Crystal record: Fe3Cu4In (Pmmm)

Fe3Cu4In was derived from Fe3Rh4In (Pmmm; itself made from FeRh by substitution) by replacing Rh by Cu.

The geometry is from PBEsol (our DFT code, 420 eV cutoff) under symmetry constraints. Single-point runs followed with r2SCAN (our DFT code) and LDA (VASP). Values from the machine-learned potential MACE-MPA-0 follow a separate relaxation.

Computing times, on virtual CPUs of a shared Intel Xeon (Granite Rapids) server
Method | k-points | One run
PBEsol (our DFT code) | 12×9×4 | 2.3 min on 4 CPUs
LDA (VASP) | 12×9×4 | not given
r2SCAN (our DFT code) | 12×9×4 | 3.3 min on 2 CPUs
MACE-MPA-0 | n/a | under 1 s on 1 CPU
One run is the wall time to compute the 8-atom cell from scratch, at fixed geometry with those k-points, plus any analysis of its bands, orbitals and charges, which differs between methods.

The cell's proportions changed by 47% as it relaxed. The density of states is a broadened average over interpolated bands, and can be 20% or more from the value at the Fermi level itself. Bulk Fe3Cu4In was computed with parallel spins. At its relaxed geometry under PBEsol, the lower of two antiparallel starts ends within 15 meV per magnetic atom, so the true order is left open.

Property | Method and value
Formation energy (eV/atom) | PBEsol gives 0.159, MACE-MPA-0 gives 0.160
Spin moment per atom (μB) | PBEsol gives 0.88, r2SCAN gives 1.03, LDA gives 0.86
Volume per atom (Å³) | PBEsol gives 12.37, MACE-MPA-0 gives 13.19
Bulk modulus (GPa) | MACE-MPA-0 gives 126
Density of states at E_F (states/eV per atom) | PBEsol gives 0.84, r2SCAN gives 0.57, LDA gives 0.91

It has no band gap in PBEsol, and the states at the Fermi level are mainly Fe d.

At 0 K, MACE-MPA-0 finds no imaginary vibration in a supercell of 32 atoms. In PBEsol it is unstable against its elements.

The crystal is orthorhombic, Pmmm (No. 47), with a = 3.655 Å, b = 3.765 Å, c = 7.189 Å. Its sites are Fe 2q (0, 0, 0.273), 1d (1/2, 0, 1/2); Cu 1e (0, 1/2, 0), 2t (1/2, 1/2, 0.267), 1g (0, 1/2, 1/2); In 1b (1/2, 0, 0).